Relaxed structures: W3MoTe8

In W3MoTe8, one W atom in 9 (site 2 of 2) was replaced by V or Sb. All runs used one cell of 36 atoms, in which the atoms and the lattice relaxed.

W3MoTe8 (P-6m2), relaxed in rev-vdW-DF2 (VASP):
{"group": "P-6m2", "cell": {"a": 3.536, "c": 28.213}, "sites": [["Mo", "1b", 0, 0, 0.5], ["Te", "2g", 0, 0, 0.1856], ["Te", "2g", 0, 0, 0.3148], ["Te", "2i", "2/3", "1/3", 0.0646], ["Te", "2i", "2/3", "1/3", 0.4357], ["W", "1a", 0, 0, 0], ["W", "2i", "2/3", "1/3", 0.2502]]}

V substituting for W (site 2 of 2) in W3MoTe8 (P-6m2), 1 in 9, spin-polarized, relaxed in rev-vdW-DF2 (VASP):
{"group": "P31m", "cell": {"a": 6.135, "c": 28.031}, "sites": [["Mo", "3c", 0, 0.3339, 0.5014], ["Te", "1a", 0, 0, 0.0636], ["Te", "1a", 0, 0, 0.4368], ["Te", "1a", 0, 0, 0.5658], ["Te", "1a", 0, 0, 0.934], ["Te", "2b", "1/3", "2/3", 0.0638], ["Te", "2b", "1/3", "2/3", 0.4367], ["Te", "2b", "1/3", "2/3", 0.5661], ["Te", "2b", "1/3", "2/3", 0.9337], ["Te", "3c", 0, 0.3281, 0.6856], ["Te", "3c", 0, 0.3282, 0.8134], ["Te", "3c", 0, 0.3333, 0.1854], ["Te", "3c", 0, 0.3333, 0.3153], ["V", "1a", 0, 0, 0.7495], ["W", "1a", 0, 0, 0.2503], ["W", "2b", "1/3", "2/3", 0.2503], ["W", "2b", "1/3", "2/3", 0.7494], ["W", "3c", 0, 0.3341, 0.9988]]}

Sb substituting for W (site 2 of 2) in W3MoTe8 (P-6m2), 1 in 9, relaxed in rev-vdW-DF2 (VASP):
{"group": "P31m", "cell": {"a": 6.222, "c": 28.0}, "sites": [["Mo", "3c", 0, 0.333, 0.4996], ["Sb", "1a", 0, 0, 0.7497], ["Te", "1a", 0, 0, 0.0649], ["Te", "1a", 0, 0, 0.4354], ["Te", "1a", 0, 0, 0.564], ["Te", "1a", 0, 0, 0.9359], ["Te", "2b", "1/3", "2/3", 0.0649], ["Te", "2b", "1/3", "2/3", 0.4355], ["Te", "2b", "1/3", "2/3", 0.5635], ["Te", "2b", "1/3", "2/3", 0.9364], ["Te", "3c", 0, 0.3334, 0.1861], ["Te", "3c", 0, 0.3334, 0.3147], ["Te", "3c", 0, 0.3655, 0.6819], ["Te", "3c", 0, 0.3663, 0.817], ["W", "1a", 0, 0, 0.2504], ["W", "2b", "1/3", "2/3", 0.2504], ["W", "2b", "1/3", "2/3", 0.7494], ["W", "3c", 0, 0.333, 0.0005]]}
